Relaxed structures: Sc2FeCo3

Films of Sc2FeCo3 with (10-10) faces were cut to different thicknesses. Each has the bulk's composition, and bare surfaces. Indices refer to the conventional cell of the ordered crystal (P63/mmc). The in-plane lattice was held at the bulk's, and all atoms relaxed.

The (10-10) surface of Sc2FeCo3 (P63/mmc), 4.2 Å film, spin-polarized, relaxed in PBEsol:
12
Lattice="4.8609 0 0 0 7.7271 0 0 0 15.8605" pbc="T T F"
Sc 0 0.321 6.46
Co 2.43 1.932 6.482
Sc 0 3.543 6.46
Co 1.114 5.795 7.506
Co 3.747 5.795 7.506
Fe 2.43 0 7.93
Fe 2.43 3.864 7.93
Co 1.114 1.932 8.355
Co 3.747 1.932 8.355
Sc 0 4.184 9.4
Co 2.43 5.795 9.378
Sc 0 7.406 9.4

The (10-10) surface of Sc2FeCo3 (P63/mmc), 4.2 Å film, spin-polarized, relaxed in r2SCAN:
12
Lattice="4.9577 0 0 0 7.8991 0 0 0 15.8605" pbc="T T F"
Sc 0 0.334 6.446
Sc 0 3.616 6.446
Co 2.479 1.975 6.495
Co 1.108 5.924 7.525
Co 3.849 5.924 7.525
Fe 2.479 0 7.93
Fe 2.479 3.95 7.93
Co 1.108 1.975 8.335
Co 3.849 1.975 8.335
Sc 0 4.284 9.414
Co 2.479 5.924 9.366
Sc 0 7.565 9.414

The (10-10) surface of Sc2FeCo3 (P63/mmc), 8.4 Å film, spin-polarized, relaxed in PBEsol:
24
Lattice="4.8609 0 0 0 7.7271 0 0 0 20.0707" pbc="T T F"
Sc 0 0.345 6.477
Sc 0 3.518 6.477
Co 2.43 1.932 6.594
Co 1.174 5.795 7.351
Co 3.687 5.795 7.351
Fe 2.43 3.871 7.866
Fe 2.43 7.72 7.866
Co 1.161 1.932 8.568
Co 3.7 1.932 8.568
Sc 0 4.352 9.351
Co 2.43 5.795 9.415
Sc 0 7.239 9.351
Sc 2.43 0.488 10.72
Co 0 1.932 10.656
Sc 2.43 3.376 10.72
Co 1.27 5.795 11.503
Co 3.591 5.795 11.503
Fe 0 0.007 12.205
Fe 0 3.856 12.205
Co 1.257 1.932 12.72
Co 3.604 1.932 12.72
Co 0 5.795 13.477
Sc 2.43 4.209 13.594
Sc 2.43 7.382 13.594

The (10-10) surface of Sc2FeCo3 (P63/mmc), 8.4 Å film, spin-polarized, relaxed in r2SCAN (doubtful):
24
Lattice="4.9577 0 0 0 7.8991 0 0 0 20.0707" pbc="T T F"
Sc 0 0.3 6.384
Sc 0 3.65 6.384
Co 2.479 1.975 6.606
Co 1.215 5.924 7.259
Co 3.742 5.924 7.259
Fe 2.479 4.021 7.864
Fe 2.479 7.828 7.864
Co 1.188 1.975 8.526
Co 3.769 1.975 8.526
Sc 0 4.441 9.325
Sc 0 7.407 9.325
Co 2.479 5.924 9.451
Co 0 1.975 10.62
Sc 2.479 0.492 10.746
Sc 2.479 3.458 10.746
Co 1.29 5.924 11.545
Co 3.667 5.924 11.545
Fe 0 0.072 12.207
Fe 0 3.878 12.207
Co 1.264 1.975 12.812
Co 3.694 1.975 12.812
Co 0 5.924 13.465
Sc 2.479 4.249 13.687
Sc 2.479 7.599 13.687

The (10-10) surface of Sc2FeCo3 (P63/mmc), 12.6 Å film, spin-polarized, relaxed in PBEsol:
36
Lattice="4.8609 0 0 0 7.7271 0 0 0 24.2809" pbc="T T F"
Sc 0 0.345 6.482
Sc 0 3.519 6.482
Co 2.43 1.932 6.611
Co 1.183 5.795 7.341
Co 3.678 5.795 7.341
Fe 2.43 3.867 7.871
Fe 2.43 7.724 7.871
Co 1.158 1.932 8.591
Co 3.703 1.932 8.591
Sc 0 4.347 9.344
Sc 0 7.244 9.344
Co 2.43 5.795 9.425
Sc 2.43 0.497 10.732
Co 0 1.932 10.699
Sc 2.43 3.366 10.732
Co 1.23 5.795 11.445
Co 3.631 5.795 11.445
Fe 0 0 12.14
Fe 0 3.864 12.14
Co 1.23 1.932 12.835
Co 3.631 1.932 12.835
Sc 2.43 4.361 13.549
Sc 2.43 7.23 13.549
Co 0 5.795 13.582
Sc 0 0.483 14.937
Co 2.43 1.932 14.856
Sc 0 3.38 14.937
Co 1.158 5.795 15.69
Co 3.703 5.795 15.69
Fe 2.43 0.003 16.41
Fe 2.43 3.86 16.41
Co 1.183 1.932 16.94
Co 3.678 1.932 16.94
Co 2.43 5.795 17.67
Sc 0 4.209 17.799
Sc 0 7.382 17.799

The (10-10) surface of Sc2FeCo3 (P63/mmc), 12.6 Å film, spin-polarized, relaxed in r2SCAN (doubtful):
36
Lattice="4.9577 0 0 0 7.8991 0 0 0 24.2809" pbc="T T F"
Sc 0 0.309 6.351
Sc 0 3.64 6.351
Co 2.479 1.975 6.598
Co 1.213 5.924 7.23
Co 3.745 5.924 7.23
Fe 2.479 4.011 7.84
Fe 2.479 7.837 7.84
Co 1.183 1.975 8.536
Co 3.774 1.975 8.536
Sc 0 4.432 9.287
Sc 0 7.416 9.287
Co 2.479 5.924 9.426
Sc 2.479 0.497 10.713
Co 0 1.975 10.676
Sc 2.479 3.453 10.713
Co 1.25 5.924 11.433
Co 3.708 5.924 11.433
Fe 0 0 12.14
Fe 0 3.95 12.14
Co 1.25 1.975 12.848
Co 3.708 1.975 12.848
Sc 2.479 4.446 13.568
Co 0 5.924 13.605
Sc 2.479 7.402 13.568
Co 2.479 1.975 14.855
Sc 0 0.483 14.994
Sc 0 3.467 14.994
Co 1.183 5.924 15.745
Co 3.774 5.924 15.745
Fe 2.479 0.062 16.441
Fe 2.479 3.888 16.441
Co 1.213 1.975 17.051
Co 3.745 1.975 17.051
Co 2.479 5.924 17.683
Sc 0 4.259 17.929
Sc 0 7.59 17.929
